Relaxed structures: Zr2O2TeS

In Zr2O2TeS, one S atom in 4 was replaced by N, F or Br. All runs used one cell of 24 atoms, in which the atoms and the lattice relaxed.

N substituting for S in Zr2O2TeS (P21), 1 in 4, spin-polarized, relaxed in PBE:
24
Lattice="-6.1129 -0.2122 5.8379 6.103 -5.8599 0.1988 6.1906 5.9407 -0.1381" pbc="T T T"
Te 5.556 -3.55 0.39
O 2.521 -2.369 0.557
O 8.641 -2.448 0.625
Zr 4.093 -0.951 0.827
Te 5.638 2.34 0.78
Zr 10.016 -0.985 1.176
Zr 2.026 1.941 1.817
Zr 2.195 -3.76 2.152
Te 0.552 -0.601 2.277
O 3.448 0.464 2.305
Te 6.736 -0.388 2.383
O 3.642 -5.226 2.585
S 3.978 -2.311 3.285
S 3.435 3.426 3.335
O 0.682 2.283 3.53
O 1.23 -3.228 3.736
Zr -1.055 1.043 3.887
Zr 4.258 0.22 4.226
Zr 1.19 3.872 4.798
Zr 1.254 -1.694 5.051
O -0.608 -0.623 5.152
S -3.561 0.307 5.298
O 5.432 -0.98 5.44
N 2.783 -0.159 5.509

Br substituting for S in Zr2O2TeS (P21), 1 in 4, relaxed in PBE:
24
Lattice="-5.8873 0.0015 5.9113 5.9183 -5.901 0.0296 5.9736 5.9572 0.0874" pbc="T T T"
O 2.422 -2.365 0.543
O 8.384 -2.304 0.598
Te 5.317 -3.557 0.689
Te 5.388 2.381 0.715
Zr 3.918 -0.906 0.996
Zr 4.014 4.946 1.124
Zr 2.055 2.068 2.037
Zr 2.045 -3.822 2.085
O 3.514 -5.315 2.43
Te 0.643 -0.585 2.361
Te 6.585 -0.556 2.377
O 3.546 0.623 2.486
S 3.522 3.502 3.531
S 3.487 -2.415 3.552
O 0.652 -3.584 3.661
O 0.691 2.378 3.692
Zr -1.066 1.072 4.005
Zr 4.959 1.105 4.013
Zr 1.092 -1.974 4.93
Zr 1.143 4.066 4.966
O -0.583 -0.602 5.275
O 5.307 -0.554 5.338
S -3.413 0.531 5.42
Br 2.459 0.601 5.43
